Relaxed structures: HfZrCSb

In HfZrCSb, every Zr atom was replaced by Ti, Nb or Ta. Each began in the structure of HfZrCSb, and the atoms and the lattice relaxed within its symmetry.

HfZrCSb (P63mc), relaxed in LDA (VASP):
{"group": "P6_3mc", "cell": {"a": 3.369, "c": 13.765}, "sites": [["C", "2a", 0, 0, 0.4167], ["Hf", "2b", "1/3", "2/3", 0.0006], ["Sb", "2b", "1/3", "2/3", 0.6622], ["Zr", "2b", "1/3", "2/3", 0.3262]]}

HfZrCSb (P63mc), relaxed in BEEF-vdW (VASP):
{"group": "P6_3mc", "cell": {"a": 3.427, "c": 13.998}, "sites": [["C", "2a", 0, 0, 0.4167], ["Hf", "2b", "1/3", "2/3", 0], ["Sb", "2b", "1/3", "2/3", 0.6623], ["Zr", "2b", "1/3", "2/3", 0.3267]]}

HfZrCSb (P63mc), relaxed in r2SCAN+rVV10 (VASP):
{"group": "P6_3mc", "cell": {"a": 3.43, "c": 13.787}, "sites": [["C", "2a", 0, 0, 0.417], ["Hf", "2b", "1/3", "2/3", 0.0008], ["Sb", "2b", "1/3", "2/3", 0.662], ["Zr", "2b", "1/3", "2/3", 0.3259]]}

HfZrCSb (P63mc), relaxed in HSE06 (our DFT code):
{"group": "P6_3mc", "cell": {"a": 3.42, "c": 13.833}, "sites": [["C", "2a", 0, 0, 0.416], ["Hf", "2b", "1/3", "2/3", 0.0006], ["Sb", "2b", "1/3", "2/3", 0.6626], ["Zr", "2b", "1/3", "2/3", 0.3264]]}

HfZrCSb (P63mc), relaxed in HISS+SOC (our DFT code):
{"group": "P6_3mc", "cell": {"a": 3.416, "c": 13.772}, "sites": [["C", "2a", 0, 0, 0.4162], ["Hf", "2b", "1/3", "2/3", 0.0007], ["Sb", "2b", "1/3", "2/3", 0.6624], ["Zr", "2b", "1/3", "2/3", 0.3264]]}

HfZrCSb (P63mc), relaxed in AM05 (SIESTA):
{"group": "P6_3mc", "cell": {"a": 3.387, "c": 13.893}, "sites": [["C", "2a", 0, 0, 0.4165], ["Hf", "2b", "1/3", "2/3", 0.0002], ["Sb", "2b", "1/3", "2/3", 0.6624], ["Zr", "2b", "1/3", "2/3", 0.3266]]}

HfTiCSb (P63mc), relaxed in PBEsol (our DFT code):
{"group": "P6_3mc", "cell": {"a": 3.295, "c": 13.4}, "sites": [["C", "2a", 0, 0, 0.4081], ["Hf", "2b", "1/3", "2/3", 0.9986], ["Sb", "2b", "1/3", "2/3", 0.6702], ["Ti", "2b", "1/3", "2/3", 0.3288]]}

HfTiCSb (P63mc), relaxed in LDA (VASP):
{"group": "P6_3mc", "cell": {"a": 3.276, "c": 13.297}, "sites": [["C", "2a", 0, 0, 0.4082], ["Hf", "2b", "1/3", "2/3", 0.9985], ["Sb", "2b", "1/3", "2/3", 0.6704], ["Ti", "2b", "1/3", "2/3", 0.3287]]}

HfTiCSb (P63mc), relaxed in BEEF-vdW (VASP):
{"group": "P6_3mc", "cell": {"a": 3.335, "c": 13.548}, "sites": [["C", "2a", 0, 0, 0.4083], ["Hf", "2b", "1/3", "2/3", 0.9979], ["Sb", "2b", "1/3", "2/3", 0.6701], ["Ti", "2b", "1/3", "2/3", 0.3293]]}

HfTiCSb (P63mc), relaxed in r2SCAN+rVV10 (VASP):
{"group": "P6_3mc", "cell": {"a": 3.329, "c": 13.367}, "sites": [["C", "2a", 0, 0, 0.4088], ["Hf", "2b", "1/3", "2/3", 0.9987], ["Sb", "2b", "1/3", "2/3", 0.67], ["Ti", "2b", "1/3", "2/3", 0.3283]]}

HfTiCSb (P63mc), relaxed in HSE06 (our DFT code):
{"group": "P6_3mc", "cell": {"a": 3.32, "c": 13.385}, "sites": [["C", "2a", 0, 0, 0.4075], ["Hf", "2b", "1/3", "2/3", 0.9987], ["Sb", "2b", "1/3", "2/3", 0.6706], ["Ti", "2b", "1/3", "2/3", 0.3289]]}

HfTiCSb (P63mc), relaxed in HISS+SOC (our DFT code):
{"group": "P6_3mc", "cell": {"a": 3.31, "c": 13.312}, "sites": [["C", "2a", 0, 0, 0.4074], ["Hf", "2b", "1/3", "2/3", 0.9989], ["Sb", "2b", "1/3", "2/3", 0.6707], ["Ti", "2b", "1/3", "2/3", 0.3287]]}

HfNbCSb (P63mc), relaxed in PBEsol (our DFT code):
{"group": "P6_3mc", "cell": {"a": 3.377, "c": 13.135}, "sites": [["C", "2a", 0, 0, 0.4107], ["Hf", "2b", "1/3", "2/3", 0.9991], ["Nb", "2b", "1/3", "2/3", 0.3267], ["Sb", "2b", "1/3", "2/3", 0.6692]]}

HfNbCSb (P63mc), relaxed in LDA (VASP):
{"group": "P6_3mc", "cell": {"a": 3.366, "c": 13.064}, "sites": [["C", "2a", 0, 0, 0.4116], ["Hf", "2b", "1/3", "2/3", 0.9991], ["Nb", "2b", "1/3", "2/3", 0.3264], ["Sb", "2b", "1/3", "2/3", 0.6686]]}

HfNbCSb (P63mc), relaxed in BEEF-vdW (VASP):
{"group": "P6_3mc", "cell": {"a": 3.415, "c": 13.279}, "sites": [["C", "2a", 0, 0, 0.4108], ["Hf", "2b", "1/3", "2/3", 0.9982], ["Nb", "2b", "1/3", "2/3", 0.3274], ["Sb", "2b", "1/3", "2/3", 0.6693]]}

HfNbCSb (P63mc), relaxed in r2SCAN+rVV10 (VASP):
{"group": "P6_3mc", "cell": {"a": 3.42, "c": 13.107}, "sites": [["C", "2a", 0, 0, 0.4119], ["Hf", "2b", "1/3", "2/3", 0.9989], ["Nb", "2b", "1/3", "2/3", 0.3261], ["Sb", "2b", "1/3", "2/3", 0.6688]]}

HfNbCSb (P63mc), relaxed in HSE06 (our DFT code):
{"group": "P6_3mc", "cell": {"a": 3.406, "c": 13.098}, "sites": [["C", "2a", 0, 0, 0.41], ["Hf", "2b", "1/3", "2/3", 0.9985], ["Nb", "2b", "1/3", "2/3", 0.3269], ["Sb", "2b", "1/3", "2/3", 0.6703]]}

HfNbCSb (P63mc), relaxed in HISS+SOC (our DFT code):
{"group": "P6_3mc", "cell": {"a": 3.399, "c": 13.029}, "sites": [["C", "2a", 0, 0, 0.4103], ["Hf", "2b", "1/3", "2/3", 0.9988], ["Nb", "2b", "1/3", "2/3", 0.3264], ["Sb", "2b", "1/3", "2/3", 0.6702]]}

HfTaCSb (P63mc), relaxed in PBEsol (our DFT code):
{"group": "P6_3mc", "cell": {"a": 3.382, "c": 13.044}, "sites": [["C", "2a", 0, 0, 0.4092], ["Hf", "2b", "1/3", "2/3", 0.9995], ["Sb", "2b", "1/3", "2/3", 0.6696], ["Ta", "2b", "1/3", "2/3", 0.3274]]}

HfTaCSb (P63mc), relaxed in LDA (VASP):
{"group": "P6_3mc", "cell": {"a": 3.367, "c": 12.962}, "sites": [["C", "2a", 0, 0, 0.4096], ["Hf", "2b", "1/3", "2/3", 0.9993], ["Sb", "2b", "1/3", "2/3", 0.6693], ["Ta", "2b", "1/3", "2/3", 0.3276]]}

HfTaCSb (P63mc), relaxed in BEEF-vdW (VASP):
{"group": "P6_3mc", "cell": {"a": 3.42, "c": 13.188}, "sites": [["C", "2a", 0, 0, 0.4094], ["Hf", "2b", "1/3", "2/3", 0.9987], ["Sb", "2b", "1/3", "2/3", 0.6697], ["Ta", "2b", "1/3", "2/3", 0.3279]]}

HfTaCSb (P63mc), relaxed in r2SCAN+rVV10 (VASP):
{"group": "P6_3mc", "cell": {"a": 3.415, "c": 13.012}, "sites": [["C", "2a", 0, 0, 0.4096], ["Hf", "2b", "1/3", "2/3", 0.9993], ["Sb", "2b", "1/3", "2/3", 0.6697], ["Ta", "2b", "1/3", "2/3", 0.3272]]}

HfTaCSb (P63mc), relaxed in HSE06 (our DFT code):
{"group": "P6_3mc", "cell": {"a": 3.41, "c": 13.031}, "sites": [["C", "2a", 0, 0, 0.4087], ["Hf", "2b", "1/3", "2/3", 0.9991], ["Sb", "2b", "1/3", "2/3", 0.6706], ["Ta", "2b", "1/3", "2/3", 0.3273]]}

HfTaCSb (P63mc), relaxed in HISS+SOC (our DFT code):
{"group": "P6_3mc", "cell": {"a": 3.398, "c": 12.983}, "sites": [["C", "2a", 0, 0, 0.409], ["Hf", "2b", "1/3", "2/3", 0.9995], ["Sb", "2b", "1/3", "2/3", 0.6704], ["Ta", "2b", "1/3", "2/3", 0.3268]]}

HfTaCSb (P63mc), relaxed in AM05 (SIESTA):
{"group": "P6_3mc", "cell": {"a": 3.379, "c": 13.084}, "sites": [["C", "2a", 0, 0, 0.4091], ["Hf", "2b", "1/3", "2/3", 0.9989], ["Sb", "2b", "1/3", "2/3", 0.6696], ["Ta", "2b", "1/3", "2/3", 0.3281]]}

HfTaCSb (P63mc), held on the lattice of HfZrCSb, relaxed in r2SCAN (our DFT code):
{"group": "P6_3mc", "cell": {"a": 3.441, "c": 13.796}, "sites": [["C", "2a", 0, 0, 0.4087], ["Hf", "2b", "1/3", "2/3", 0.9952], ["Sb", "2b", "1/3", "2/3", 0.6719], ["Ta", "2b", "1/3", "2/3", 0.3298]]}

HfTaCSb (P63mc), held on the lattice of HfZrCSb, relaxed in PBEsol (our DFT code):
{"group": "P6_3mc", "cell": {"a": 3.388, "c": 13.847}, "sites": [["C", "2a", 0, 0, 0.4089], ["Hf", "2b", "1/3", "2/3", 0.996], ["Sb", "2b", "1/3", "2/3", 0.6709], ["Ta", "2b", "1/3", "2/3", 0.3299]]}

HfTaCSb (P63mc), held on the lattice of HfZrCSb, relaxed in LDA (VASP):
{"group": "P6_3mc", "cell": {"a": 3.369, "c": 13.766}, "sites": [["C", "2a", 0, 0, 0.4093], ["Hf", "2b", "1/3", "2/3", 0.9958], ["Sb", "2b", "1/3", "2/3", 0.6706], ["Ta", "2b", "1/3", "2/3", 0.33]]}

HfTaCSb (P63mc), held on the lattice of HfZrCSb, relaxed in BEEF-vdW (VASP):
{"group": "P6_3mc", "cell": {"a": 3.427, "c": 14.001}, "sites": [["C", "2a", 0, 0, 0.4091], ["Hf", "2b", "1/3", "2/3", 0.9949], ["Sb", "2b", "1/3", "2/3", 0.6709], ["Ta", "2b", "1/3", "2/3", 0.3308]]}

HfTaCSb (P63mc), held on the lattice of HfZrCSb, relaxed in r2SCAN+rVV10 (VASP):
{"group": "P6_3mc", "cell": {"a": 3.43, "c": 13.787}, "sites": [["C", "2a", 0, 0, 0.4091], ["Hf", "2b", "1/3", "2/3", 0.9955], ["Sb", "2b", "1/3", "2/3", 0.6713], ["Ta", "2b", "1/3", "2/3", 0.3298]]}

HfTaCSb (P63mc), held on the lattice of HfZrCSb, relaxed in HSE06 (our DFT code):
{"group": "P6_3mc", "cell": {"a": 3.42, "c": 13.84}, "sites": [["C", "2a", 0, 0, 0.4083], ["Hf", "2b", "1/3", "2/3", 0.9948], ["Sb", "2b", "1/3", "2/3", 0.6724], ["Ta", "2b", "1/3", "2/3", 0.3302]]}

HfTaCSb (P63mc), held on the lattice of HfZrCSb, relaxed in HISS+SOC (our DFT code):
{"group": "P6_3mc", "cell": {"a": 3.415, "c": 13.778}, "sites": [["C", "2a", 0, 0, 0.4084], ["Hf", "2b", "1/3", "2/3", 0.9953], ["Sb", "2b", "1/3", "2/3", 0.6725], ["Ta", "2b", "1/3", "2/3", 0.3295]]}
